Relaxed structures: As2Te3

In As2Te3, one As atom in 14 was replaced by Na, Rh or Ta. All runs used one cell of 35 atoms, in which the atoms and the lattice relaxed.

Na substituting for As in As2Te3 (R-3m), 1 in 14, relaxed in r2SCAN+D3(BJ) (doubtful):
{"group": "R3", "cell": {"a": 10.743, "c": 29.931}, "sites": [["As", "3a", 0, 0, 0.4621], ["As", "9b", 0.0333, 0.8083, 0.9312], ["As", "9b", 0.06, 0.8213, 0.1274], ["As", "9b", 0.1403, 0.4437, 0.4594], ["As", "9b", 0.1649, 0.4297, 0.248], ["Na", "3a", 0, 0, 0.2527], ["Te", "3a", 0, 0, 0.0748], ["Te", "3a", 0, 0, 0.6341], ["Te", "3a", 0, 0, 0.8514], ["Te", "9b", 0.0459, 0.8069, 0.5241], ["Te", "9b", 0.0486, 0.7901, 0.3081], ["Te", "9b", 0.0516, 0.8132, 0.7391], ["Te", "9b", 0.1331, 0.4296, 0.6448], ["Te", "9b", 0.1402, 0.4245, 0.8521], ["Te", "9b", 0.1465, 0.4325, 0.074]]}

Na substituting for As in As2Te3 (R-3m), 1 in 14, relaxed in rVV10:
{"group": "R3", "cell": {"a": 11.051, "c": 29.726}, "sites": [["As", "3a", 0, 0, 0.4623], ["As", "9b", 0.0371, 0.8095, 0.9307], ["As", "9b", 0.0586, 0.8194, 0.1255], ["As", "9b", 0.1385, 0.4418, 0.458], ["As", "9b", 0.1628, 0.4287, 0.2514], ["Na", "3a", 0, 0, 0.253], ["Te", "3a", 0, 0, 0.0716], ["Te", "3a", 0, 0, 0.6389], ["Te", "3a", 0, 0, 0.8527], ["Te", "9b", 0.0435, 0.8063, 0.5243], ["Te", "9b", 0.0464, 0.7936, 0.3103], ["Te", "9b", 0.0512, 0.8124, 0.7365], ["Te", "9b", 0.1355, 0.4291, 0.6464], ["Te", "9b", 0.138, 0.4236, 0.8526], ["Te", "9b", 0.1457, 0.4322, 0.0716]]}

Na substituting for As in As2Te3 (R-3m), 1 in 14, relaxed in r2SCAN+D3(BJ)-ATM:
{"group": "R3", "cell": {"a": 10.761, "c": 30.161}, "sites": [["As", "3a", 0, 0, 0.462], ["As", "9b", 0.0324, 0.8089, 0.9323], ["As", "9b", 0.0611, 0.8225, 0.1278], ["As", "9b", 0.1409, 0.4447, 0.4592], ["As", "9b", 0.1668, 0.43, 0.2472], ["Na", "3a", 0, 0, 0.2523], ["Te", "3a", 0, 0, 0.0756], ["Te", "3a", 0, 0, 0.6329], ["Te", "3a", 0, 0, 0.8505], ["Te", "9b", 0.0463, 0.8068, 0.5241], ["Te", "9b", 0.0487, 0.7892, 0.3075], ["Te", "9b", 0.0516, 0.8132, 0.7395], ["Te", "9b", 0.1323, 0.4299, 0.6451], ["Te", "9b", 0.1401, 0.4241, 0.8518], ["Te", "9b", 0.1471, 0.4327, 0.0745]]}

Na substituting for As in As2Te3 (R-3m), 1 in 14, relaxed in HSE06+D3(BJ):
{"group": "R3", "cell": {"a": 10.514, "c": 28.722}, "sites": [["As", "3a", 0, 0, 0.6822], ["As", "9b", 0.0332, 0.2282, 0.3492], ["As", "9b", 0.063, 0.2388, 0.558], ["As", "9b", 0.1411, 0.7062, 0.8816], ["As", "9b", 0.1469, 0.7195, 0.6841], ["Na", "3a", 0, 0, 0.8892], ["Te", "3a", 0, 0, 0.0726], ["Te", "3a", 0, 0, 0.2886], ["Te", "3a", 0, 0, 0.5036], ["Te", "9b", 0.0405, 0.2378, 0.1639], ["Te", "9b", 0.0466, 0.2351, 0.7387], ["Te", "9b", 0.0502, 0.242, 0.9559], ["Te", "9b", 0.129, 0.7161, 0.4983], ["Te", "9b", 0.1395, 0.7113, 0.2857], ["Te", "9b", 0.1477, 0.7191, 0.0724]]}

Rh substituting for As in As2Te3 (R-3m), 1 in 14, relaxed in r2SCAN+D3(BJ):
{"group": "R3", "cell": {"a": 10.66, "c": 29.634}, "sites": [["As", "3a", 0, 0, 0.5399], ["As", "9b", 0.048, 0.2374, 0.4131], ["As", "9b", 0.0561, 0.2363, 0.2066], ["As", "9b", 0.1388, 0.7085, 0.747], ["As", "9b", 0.1477, 0.718, 0.5358], ["Rh", "3a", 0, 0, 0.7522], ["Te", "3a", 0, 0, 0.144], ["Te", "3a", 0, 0, 0.3591], ["Te", "3a", 0, 0, 0.9241], ["Te", "9b", 0.0436, 0.2223, 0.8056], ["Te", "9b", 0.0477, 0.2391, 0.5919], ["Te", "9b", 0.05, 0.2401, 0.0263], ["Te", "9b", 0.1412, 0.7139, 0.9253], ["Te", "9b", 0.1427, 0.7152, 0.1427], ["Te", "9b", 0.1554, 0.711, 0.3659]]}

Rh substituting for As in As2Te3 (R-3m), 1 in 14, relaxed in rVV10:
{"group": "R3", "cell": {"a": 10.979, "c": 29.419}, "sites": [["As", "3a", 0, 0, 0.9704], ["As", "9b", 0.0474, 0.2378, 0.8393], ["As", "9b", 0.057, 0.2372, 0.6372], ["As", "9b", 0.1392, 0.7098, 0.1739], ["As", "9b", 0.1469, 0.7176, 0.9667], ["Rh", "3a", 0, 0, 0.1786], ["Te", "3a", 0, 0, 0.3559], ["Te", "3a", 0, 0, 0.5726], ["Te", "3a", 0, 0, 0.7842], ["Te", "9b", 0.043, 0.2203, 0.2335], ["Te", "9b", 0.0471, 0.2386, 0.0236], ["Te", "9b", 0.0495, 0.2395, 0.452], ["Te", "9b", 0.1411, 0.7144, 0.3569], ["Te", "9b", 0.143, 0.7159, 0.5715], ["Te", "9b", 0.1559, 0.7107, 0.7915]]}

Rh substituting for As in As2Te3 (R-3m), 1 in 14, relaxed in r2SCAN+D3(BJ)-ATM:
{"group": "R3", "cell": {"a": 10.673, "c": 29.852}, "sites": [["As", "3a", 0, 0, 0.6828], ["As", "9b", 0.0479, 0.2375, 0.5561], ["As", "9b", 0.0566, 0.2362, 0.3491], ["As", "9b", 0.1382, 0.708, 0.8903], ["As", "9b", 0.1477, 0.7179, 0.6782], ["Rh", "3a", 0, 0, 0.8955], ["Te", "3a", 0, 0, 0.0662], ["Te", "3a", 0, 0, 0.287], ["Te", "3a", 0, 0, 0.5026], ["Te", "9b", 0.0435, 0.2221, 0.9485], ["Te", "9b", 0.0478, 0.2392, 0.734], ["Te", "9b", 0.0502, 0.2403, 0.1699], ["Te", "9b", 0.1414, 0.7141, 0.0674], ["Te", "9b", 0.1426, 0.7153, 0.2856], ["Te", "9b", 0.1555, 0.7108, 0.5095]]}

Rh substituting for As in As2Te3 (R-3m), 1 in 14, relaxed in HSE06+D3(BJ):
{"group": "R3", "cell": {"a": 10.488, "c": 28.29}, "sites": [["As", "3a", 0, 0, 0.4594], ["As", "9b", 0.0433, 0.8073, 0.9217], ["As", "9b", 0.0514, 0.8141, 0.129], ["As", "9b", 0.1448, 0.4296, 0.2549], ["As", "9b", 0.1499, 0.4296, 0.4582], ["Rh", "3a", 0, 0, 0.2499], ["Te", "3a", 0, 0, 0.0718], ["Te", "3a", 0, 0, 0.6448], ["Te", "3a", 0, 0, 0.8561], ["Te", "9b", 0.0448, 0.8209, 0.3049], ["Te", "9b", 0.0474, 0.8069, 0.7375], ["Te", "9b", 0.0488, 0.8098, 0.5238], ["Te", "9b", 0.1427, 0.4271, 0.6441], ["Te", "9b", 0.1427, 0.4279, 0.0707], ["Te", "9b", 0.1538, 0.4428, 0.8611]]}

Ta substituting for As in As2Te3 (R-3m), 1 in 14, spin-polarized, relaxed in r2SCAN+D3(BJ) (doubtful):
{"group": "R3", "cell": {"a": 10.738, "c": 29.615}, "sites": [["As", "3a", 0, 0, 0.9647], ["As", "9b", 0.0474, 0.2348, 0.8434], ["As", "9b", 0.0531, 0.2363, 0.6355], ["As", "9b", 0.1439, 0.7077, 0.1747], ["As", "9b", 0.1493, 0.7211, 0.9659], ["Ta", "3a", 0, 0, 0.1774], ["Te", "3a", 0, 0, 0.3534], ["Te", "3a", 0, 0, 0.5713], ["Te", "3a", 0, 0, 0.7905], ["Te", "9b", 0.0448, 0.2282, 0.2356], ["Te", "9b", 0.0484, 0.2373, 0.456], ["Te", "9b", 0.0493, 0.239, 0.02], ["Te", "9b", 0.1423, 0.7137, 0.3533], ["Te", "9b", 0.1427, 0.7133, 0.5713], ["Te", "9b", 0.149, 0.7144, 0.7919]]}

Ta substituting for As in As2Te3 (R-3m), 1 in 14, spin-polarized, relaxed in rVV10:
{"group": "R3", "cell": {"a": 11.066, "c": 29.408}, "sites": [["As", "3a", 0, 0, 0.6816], ["As", "9b", 0.0435, 0.2347, 0.5551], ["As", "9b", 0.0555, 0.2393, 0.3513], ["As", "9b", 0.1448, 0.7102, 0.888], ["As", "9b", 0.1465, 0.7185, 0.6831], ["Ta", "3a", 0, 0, 0.8904], ["Te", "3a", 0, 0, 0.0711], ["Te", "3a", 0, 0, 0.2844], ["Te", "3a", 0, 0, 0.5016], ["Te", "9b", 0.044, 0.2258, 0.9494], ["Te", "9b", 0.0487, 0.2385, 0.737], ["Te", "9b", 0.0501, 0.2375, 0.1673], ["Te", "9b", 0.1422, 0.7132, 0.0701], ["Te", "9b", 0.1429, 0.7142, 0.2854], ["Te", "9b", 0.152, 0.7136, 0.5036]]}

Ta substituting for As in As2Te3 (R-3m), 1 in 14, spin-polarized, relaxed in r2SCAN+D3(BJ)-ATM:
{"group": "R3", "cell": {"a": 10.76, "c": 29.884}, "sites": [["As", "3a", 0, 0, 0.0365], ["As", "9b", 0.0391, 0.8109, 0.4931], ["As", "9b", 0.0589, 0.8204, 0.7018], ["As", "9b", 0.1503, 0.4328, 0.8218], ["As", "9b", 0.1512, 0.4346, 0.0304], ["Ta", "3a", 0, 0, 0.8217], ["Te", "3a", 0, 0, 0.2081], ["Te", "3a", 0, 0, 0.4283], ["Te", "3a", 0, 0, 0.6481], ["Te", "9b", 0.0465, 0.8098, 0.0957], ["Te", "9b", 0.0468, 0.8093, 0.3137], ["Te", "9b", 0.0468, 0.8154, 0.8738], ["Te", "9b", 0.1434, 0.4274, 0.6476], ["Te", "9b", 0.144, 0.4296, 0.2103], ["Te", "9b", 0.1497, 0.4388, 0.4308]]}
